Crystal record: W2Hf3C5 (R-3m)

W2Hf3C5 was derived from W2Ti3C5 (R-3m; itself made from TiC by substitution) by replacing Ti by Hf.

Method
Structure relaxed by r2SCAN in the program VASP. Relaxed separately: PBEsol (VASP) and the machine-learned potential PET-OMat-S.

Computing times, on virtual CPUs of a shared Intel Xeon server
Method | k-points | One run
r2SCAN (VASP) | 12×12×12 | 5.1 min on 8 CPUs
PBEsol (VASP) | 12×12×12 | 2.8 min on 6 CPUs
r2SCAN-L (VASP) | 12×12×12 | 2.8 min on 8 CPUs
PET-OMat-S | n/a | under 1 s on 1 CPU
One run is the wall time to compute the 10-atom cell from scratch, at fixed geometry with those k-points, plus any analysis of its bands, orbitals and charges, which differs between methods.

The formation energy's elemental references include diamond-cubic C. The density of states is a broadened average over interpolated bands, and can be 20% or more from the value at the Fermi level itself.

Properties
Method | Formation energy (eV/atom) | Volume per atom (Å³) | Bulk modulus (GPa) | Density of states at E_F (states/eV per atom)
r2SCAN | −0.632 | 11.53 | n/a | 0.32
PBEsol | −0.568 | 11.34 | n/a | 0.32
PET-OMat-S | −0.544 | 11.65 | 274 | n/a

It has no band gap in r2SCAN.

Stability
At 0 K, PET-OMat-S finds no imaginary vibration in a supercell of 40 atoms.

Structure
The crystal is trigonal (R-3m). Its primitive cell in POSCAR format:
W2Hf3C5
1.0
1.6 2.7713 0
-1.6 2.7713 0
0 -1.8476 13.0009
C Hf W
5 3 2
Direct
0.5 0.5 0.5
0.8957 0.8957 0.687
0.2985 0.2985 0.8954
0.7015 0.7015 0.1046
0.1043 0.1043 0.313
0.5977 0.5977 0.7932
0 0 0
0.4023 0.4023 0.2068
0.8021 0.8021 0.4062
0.1979 0.1979 0.5938